Crystal record: GeSnS2 (Amm2)

GeSnS2 was derived from PbSnS2 (Amm2; itself made from PbS by substitution) by replacing Pb by Ge.

The geometry is from r2SCAN+rVV10 (our DFT code, 500 eV cutoff) under symmetry constraints. Single-point runs followed with the hybrid HSE06 (our DFT code). Values from rVV10 (our DFT code) follow a separate relaxation.

Computing times, on virtual CPUs of a shared AMD EPYC server
Method | k-points | One run
r2SCAN+rVV10 (our DFT code) | 9×10×10 | 1.8 min on 1 CPU
rVV10 (our DFT code) | 9×10×10 | 76 s on 1 CPU
r2SCAN-L (VASP) | 9×10×10 | not given
r2SCAN (VASP) | 9×10×10 | not given
HSE06 (our DFT code) | 5×6×6 | 39 s on 2 CPUs
DD-r2SCANH (VASP) | 5×6×6 | not given
RPA@r2SCAN (VASP) | n/a | not given
One run is the wall time to compute the 4-atom cell from scratch, at fixed geometry with those k-points, plus any analysis of its bands, orbitals and charges, which differs between methods. One run of DD-r2SCANH (VASP) leaves out the run for its permittivity. The RPA's time for a cell covers about twenty starts of its program, on the primitive cell and several k-meshes, which count as one run.

A machine-learned potential finds that this structure, once disturbed, distorts and gains at least 25 meV per atom. The formation energy's elemental references include the S8 molecule.

Band gap (eV): r2SCAN+rVV10 gives 0.51, HSE06 gives 0.80, rVV10 gives 0.61
Formation energy (eV/atom): r2SCAN+rVV10 gives −0.396, rVV10 gives −0.482
Volume per atom (Å³): r2SCAN+rVV10 gives 21.94, rVV10 gives 23.42
Harmonic-mean electron mass (m_e): r2SCAN+rVV10 gives 0.200, rVV10 gives 0.216
Harmonic-mean hole mass (m_e): r2SCAN+rVV10 gives 0.17, rVV10 gives 0.19
Highest TO phonon at Γ (cm⁻¹): r2SCAN+rVV10 gives 302, rVV10 gives 278

In r2SCAN+rVV10 the gap is indirect; the conduction edge is mainly Sn p and Ge p. Local-orbital LDA in the program CP2K disagrees on the band gap, giving 0.00 eV. The cohesive energies that follow leave out zero-point motion and spin-orbit coupling. Auxiliary-field quantum Monte Carlo (AFQMC, in our DFT code with VASP) gives a cohesive energy of 3.68 ± 0.05 eV/atom at the r2SCAN+rVV10 geometry, while PBEsol gives 3.97, r2SCAN gives 3.55, Hartree-Fock gives 1.56 and the RPA on Hartree-Fock's orbitals gives 3.19.

The polar vibrations of monochalcogenides of Ge, Sn or Pb are sensitive to the pseudopotential, the basis and, with a narrow gap or none, the k-mesh. Under one functional, two programs can differ on them by tens of cm⁻¹, and even on whether the cell is stable, so a difference between methods needn't come from the functional. At 0 K, r2SCAN+rVV10 finds it unstable, with imaginary vibration at the zone centre (down to 156i cm⁻¹). The RPA's numerical error is about 5 meV per atom in a crystal with a clear gap and 15 in one without, or at times three times that, so it doesn't resolve smaller differences. In RPA@r2SCAN (VASP), at the r2SCAN+rVV10 geometry, this crystal's formation energy from the elements is −0.382 eV/atom.

The crystal is orthorhombic (Amm2). Its primitive cell in extended XYZ format, in Å:
4
Lattice="3.951 0 0 0 1.9837 5.5987 0 -1.9837 5.5987" pbc="T T T"
S 1.976 0 3.835
S 0 0 7.23
Sn 0 0 9.831
Ge 1.976 0 1.498

Sn has 5 S at 2.60 to 2.83 Å; Ge has 5 S at 2.34 to 2.80 Å.